Relaxed structures: TiO2

Shear strain was applied to TiO2 between [100] and [001]. The strain is the decrease of the right angle between them, in hundredths of a radian. Only the atoms relaxed in the strained cells.

TiO2 (Pbca), relaxed in HSE06 (our DFT code):
{"group": "Pbca", "cell": {"a": 5.126, "b": 9.156, "c": 5.429}, "sites": [["O", "8c", 0.0346, 0.2296, 0.6102], ["O", "8c", 0.1797, 0.0103, 0.8503], ["Ti", "8c", 0.138, 0.6289, 0.5949]]}

TiO2 (Pbca), relaxed in N12 (VASP):
{"group": "Pbca", "cell": {"a": 5.106, "b": 9.147, "c": 5.425}, "sites": [["O", "8c", 0.0342, 0.2296, 0.6087], ["O", "8c", 0.1824, 0.0107, 0.8512], ["Ti", "8c", 0.1398, 0.629, 0.5922]]}

TiO2 (Pbca), relaxed in r2SCAN0 (our DFT code):
{"group": "Pbca", "cell": {"a": 5.106, "b": 9.122, "c": 5.408}, "sites": [["O", "8c", 0.0349, 0.2303, 0.6115], ["O", "8c", 0.1812, 0.0105, 0.8506], ["Ti", "8c", 0.1382, 0.6289, 0.5959]]}

TiO2 (Pbca), +2.25% shear strain between [100] and [001], relaxed in HSE06 (our DFT code):
{"group": "P2_1/c", "cell": {"a": 5.122, "b": 9.159, "c": 5.431, "beta": 91.29}, "sites": [["O", "4e", 0.0343, 0.7301, 0.8897], ["O", "4e", 0.1815, 0.5112, 0.6492], ["O", "4e", 0.3194, 0.0099, 0.6484], ["O", "4e", 0.4638, 0.2299, 0.8887], ["Ti", "4e", 0.1386, 0.1293, 0.9047], ["Ti", "4e", 0.363, 0.6286, 0.9058]]}

TiO2 (Pbca), +2.25% shear strain between [100] and [001], relaxed in PBEsol (our DFT code):
{"group": "P2_1/c", "cell": {"a": 5.121, "b": 9.167, "c": 5.439, "beta": 91.29}, "sites": [["O", "4e", 0.0346, 0.7301, 0.8918], ["O", "4e", 0.1846, 0.5109, 0.6487], ["O", "4e", 0.3161, 0.0098, 0.6481], ["O", "4e", 0.4637, 0.2299, 0.8897], ["Ti", "4e", 0.1388, 0.1291, 0.904], ["Ti", "4e", 0.3627, 0.6287, 0.9057]]}

TiO2 (Pbca), +2.25% shear strain between [100] and [001], relaxed in r2SCAN (our DFT code):
{"group": "P2_1/c", "cell": {"a": 5.135, "b": 9.188, "c": 5.454, "beta": 91.29}, "sites": [["O", "4e", 0.0346, 0.7303, 0.8907], ["O", "4e", 0.1833, 0.5108, 0.6494], ["O", "4e", 0.3175, 0.0096, 0.6487], ["O", "4e", 0.4636, 0.2301, 0.8891], ["Ti", "4e", 0.139, 0.1292, 0.905], ["Ti", "4e", 0.3625, 0.6287, 0.9064]]}

TiO2 (Pbca), +2.25% shear strain between [100] and [001], relaxed in N12 (VASP):
{"group": "P2_1/c", "cell": {"a": 5.107, "b": 9.147, "c": 5.425, "beta": 91.29}, "sites": [["O", "4e", 0.033, 0.7296, 0.8919], ["O", "4e", 0.1828, 0.5113, 0.6491], ["O", "4e", 0.3182, 0.0101, 0.6485], ["O", "4e", 0.4649, 0.2295, 0.8909], ["Ti", "4e", 0.1408, 0.1294, 0.9075], ["Ti", "4e", 0.3606, 0.6286, 0.9085]]}

TiO2 (Pbca), +2.25% shear strain between [100] and [001], relaxed in r2SCAN+D3(BJ)-ATM (our DFT code):
{"group": "P2_1/c", "cell": {"a": 5.126, "b": 9.172, "c": 5.444, "beta": 91.29}, "sites": [["O", "4e", 0.0347, 0.7305, 0.8905], ["O", "4e", 0.1837, 0.5106, 0.6496], ["O", "4e", 0.317, 0.0095, 0.6489], ["O", "4e", 0.4636, 0.2303, 0.8885], ["Ti", "4e", 0.1391, 0.1291, 0.9044], ["Ti", "4e", 0.3625, 0.6288, 0.9061]]}

TiO2 (Pbca), +2.25% shear strain between [100] and [001], relaxed in r2SCAN0 (our DFT code):
{"group": "P2_1/c", "cell": {"a": 5.11, "b": 9.119, "c": 5.406, "beta": 91.29}, "sites": [["O", "4e", 0.0341, 0.7303, 0.8895], ["O", "4e", 0.1814, 0.511, 0.6499], ["O", "4e", 0.3194, 0.0098, 0.6492], ["O", "4e", 0.4642, 0.2302, 0.8877], ["Ti", "4e", 0.1392, 0.129, 0.903], ["Ti", "4e", 0.3625, 0.6288, 0.9048]]}

TiO2 (Pbca), +4.5% shear strain between [100] and [001], relaxed in HSE06 (our DFT code):
{"group": "P2_1/c", "cell": {"a": 5.123, "b": 9.159, "c": 5.432, "beta": 92.58}, "sites": [["O", "4e", 0.0334, 0.7301, 0.89], ["O", "4e", 0.182, 0.5119, 0.6494], ["O", "4e", 0.3197, 0.0093, 0.6479], ["O", "4e", 0.4626, 0.2297, 0.8881], ["Ti", "4e", 0.1395, 0.1297, 0.9047], ["Ti", "4e", 0.3637, 0.6282, 0.9068]]}

TiO2 (Pbca), +4.5% shear strain between [100] and [001], relaxed in PBEsol (our DFT code):
{"group": "P2_1/c", "cell": {"a": 5.122, "b": 9.167, "c": 5.44, "beta": 92.58}, "sites": [["O", "4e", 0.034, 0.7301, 0.8927], ["O", "4e", 0.185, 0.5113, 0.6489], ["O", "4e", 0.3165, 0.0092, 0.6477], ["O", "4e", 0.4628, 0.2298, 0.8886], ["Ti", "4e", 0.1397, 0.1294, 0.9035], ["Ti", "4e", 0.3632, 0.6285, 0.9067]]}

TiO2 (Pbca), +4.5% shear strain between [100] and [001], relaxed in r2SCAN (our DFT code):
{"group": "P2_1/c", "cell": {"a": 5.136, "b": 9.188, "c": 5.455, "beta": 92.58}, "sites": [["O", "4e", 0.0338, 0.7304, 0.8913], ["O", "4e", 0.1837, 0.5113, 0.6496], ["O", "4e", 0.3178, 0.009, 0.6482], ["O", "4e", 0.4625, 0.23, 0.8882], ["Ti", "4e", 0.1398, 0.1295, 0.9047], ["Ti", "4e", 0.3632, 0.6285, 0.9075]]}

TiO2 (Pbca), +4.5% shear strain between [100] and [001], relaxed in N12 (VASP):
{"group": "P2_1/c", "cell": {"a": 5.108, "b": 9.147, "c": 5.426, "beta": 92.58}, "sites": [["O", "4e", 0.0323, 0.7296, 0.8926], ["O", "4e", 0.1834, 0.5119, 0.6492], ["O", "4e", 0.3186, 0.0095, 0.6481], ["O", "4e", 0.4636, 0.2292, 0.8903], ["Ti", "4e", 0.1412, 0.1299, 0.9076], ["Ti", "4e", 0.3615, 0.6283, 0.9096]]}

TiO2 (Pbca), +4.5% shear strain between [100] and [001], relaxed in r2SCAN+D3(BJ)-ATM (our DFT code):
{"group": "P2_1/c", "cell": {"a": 5.127, "b": 9.172, "c": 5.445, "beta": 92.58}, "sites": [["O", "4e", 0.034, 0.7306, 0.8914], ["O", "4e", 0.1842, 0.5111, 0.6498], ["O", "4e", 0.3173, 0.0089, 0.6485], ["O", "4e", 0.4625, 0.2302, 0.8873], ["Ti", "4e", 0.14, 0.1293, 0.904], ["Ti", "4e", 0.363, 0.6287, 0.9073]]}

TiO2 (Pbca), +4.5% shear strain between [100] and [001], relaxed in r2SCAN0 (our DFT code):
{"group": "P2_1/c", "cell": {"a": 5.111, "b": 9.119, "c": 5.407, "beta": 92.58}, "sites": [["O", "4e", 0.0334, 0.7303, 0.8902], ["O", "4e", 0.1818, 0.5116, 0.6501], ["O", "4e", 0.3197, 0.0092, 0.6487], ["O", "4e", 0.4631, 0.2301, 0.8865], ["Ti", "4e", 0.1402, 0.1291, 0.9024], ["Ti", "4e", 0.3631, 0.6287, 0.906]]}

TiO2 (Pbca), +6.75% shear strain between [100] and [001], relaxed in HSE06 (our DFT code):
{"group": "P2_1/c", "cell": {"a": 5.125, "b": 9.159, "c": 5.434, "beta": 93.87}, "sites": [["O", "4e", 0.0328, 0.7302, 0.8901], ["O", "4e", 0.1826, 0.5126, 0.6494], ["O", "4e", 0.32, 0.0086, 0.6472], ["O", "4e", 0.4612, 0.2296, 0.8873], ["Ti", "4e", 0.1402, 0.1302, 0.905], ["Ti", "4e", 0.3645, 0.6279, 0.9081]]}

TiO2 (Pbca), +6.75% shear strain between [100] and [001], relaxed in PBEsol (our DFT code):
{"group": "P2_1/c", "cell": {"a": 5.123, "b": 9.167, "c": 5.442, "beta": 93.87}, "sites": [["O", "4e", 0.0334, 0.7301, 0.8936], ["O", "4e", 0.1853, 0.5118, 0.6492], ["O", "4e", 0.3168, 0.0086, 0.6474], ["O", "4e", 0.4618, 0.2296, 0.8872], ["Ti", "4e", 0.1408, 0.1296, 0.9033], ["Ti", "4e", 0.3636, 0.6283, 0.9082]]}

TiO2 (Pbca), +6.75% shear strain between [100] and [001], relaxed in r2SCAN (our DFT code):
{"group": "P2_1/c", "cell": {"a": 5.138, "b": 9.188, "c": 5.457, "beta": 93.87}, "sites": [["O", "4e", 0.0333, 0.7305, 0.8917], ["O", "4e", 0.1842, 0.5119, 0.6498], ["O", "4e", 0.3181, 0.0084, 0.6477], ["O", "4e", 0.4613, 0.2298, 0.8871], ["Ti", "4e", 0.1407, 0.1299, 0.9048], ["Ti", "4e", 0.3637, 0.6283, 0.9088]]}

TiO2 (Pbca), +6.75% shear strain between [100] and [001], relaxed in N12 (VASP):
{"group": "P2_1/c", "cell": {"a": 5.11, "b": 9.147, "c": 5.428, "beta": 93.87}, "sites": [["O", "4e", 0.0315, 0.7299, 0.8922], ["O", "4e", 0.1836, 0.5125, 0.6494], ["O", "4e", 0.319, 0.0089, 0.6476], ["O", "4e", 0.4624, 0.2291, 0.8897], ["Ti", "4e", 0.142, 0.1307, 0.9086], ["Ti", "4e", 0.3619, 0.6278, 0.9107]]}

TiO2 (Pbca), +6.75% shear strain between [100] and [001], relaxed in r2SCAN+D3(BJ)-ATM (our DFT code):
{"group": "P2_1/c", "cell": {"a": 5.128, "b": 9.172, "c": 5.447, "beta": 93.87}, "sites": [["O", "4e", 0.0336, 0.7307, 0.892], ["O", "4e", 0.1848, 0.5117, 0.6499], ["O", "4e", 0.3174, 0.0083, 0.648], ["O", "4e", 0.4613, 0.2302, 0.8857], ["Ti", "4e", 0.141, 0.1295, 0.9038], ["Ti", "4e", 0.3635, 0.6286, 0.9088]]}

TiO2 (Pbca), +6.75% shear strain between [100] and [001], relaxed in r2SCAN0 (our DFT code):
{"group": "P2_1/c", "cell": {"a": 5.112, "b": 9.119, "c": 5.408, "beta": 93.87}, "sites": [["O", "4e", 0.033, 0.7304, 0.8908], ["O", "4e", 0.1824, 0.5122, 0.6502], ["O", "4e", 0.3199, 0.0086, 0.6482], ["O", "4e", 0.4619, 0.23, 0.885], ["Ti", "4e", 0.1413, 0.1292, 0.902], ["Ti", "4e", 0.3637, 0.6287, 0.9074]]}
